Computed properties of HfCrN2 (P-6m2)

HfCrN2 was modelled from HfTiN2 (P-6m2; itself made from HfN by substitution) by replacing Ti by Cr.

Structure relaxed by PBEsol in our DFT code. Also run on that structure: the hybrid HSE06 (our DFT code). Relaxed separately: the machine-learned potential SevenNet-l3i5.

Computing times, on virtual CPUs of a shared Intel Xeon (Granite Rapids) server
Method | k-points | One run
PBEsol (our DFT code) | 14×14×7 | 1.8 min on 1 CPU
LAK (VASP) | 14×14×7 | not given
HSE06 (our DFT code) | 8×8×4 | 1.9 min on 2 CPUs
SevenNet-l3i5 | n/a | under 1 s on 1 CPU
One run is the wall time to compute the 4-atom cell from scratch, at fixed geometry with those k-points, plus any analysis of its bands, orbitals and charges, which differs between methods.

A machine-learned potential finds that this structure, once disturbed, distorts and gains at least 135 meV per atom. Bulk HfCrN2 was computed with parallel spins. At its relaxed geometry under PBEsol, the lower of two antiparallel starts ends about 25 meV per magnetic atom higher, and no other order was tried.

The crystal is hexagonal (P-6m2). Its primitive cell in JSON:
{"lattice_angstrom": [[2.9847, 0.0, 0.0], [-1.4924, 2.5848, 0.0], [0.0, 0.0, 5.1406]], "species": ["N", "N", "Cr", "Hf"], "fractional": [[0.0, 0.0, 0.7672], [0.0, 0.0, 0.2328], [0.3333, 0.6667, 0.0], [0.6667, 0.3333, 0.5]]}

At 0 K, PBEsol finds no imaginary vibration at the zone centre, though SevenNet-l3i5 finds it unstable against strain.

Property | Method and value
Formation energy (eV/atom) | PBEsol gives −0.926, SevenNet-l3i5 gives −0.796
Spin moment per atom (μB) | PBEsol gives 0.42, HSE06 gives 0.53
Volume per atom (Å³) | PBEsol gives 9.91, SevenNet-l3i5 gives 10.46
Bulk modulus (GPa) | PBEsol gives 257

It has no band gap in PBEsol, and the states at the Fermi level are mainly Cr d and Hf d. In VASP, PBEsol gives a formation energy of −1.002 eV/atom.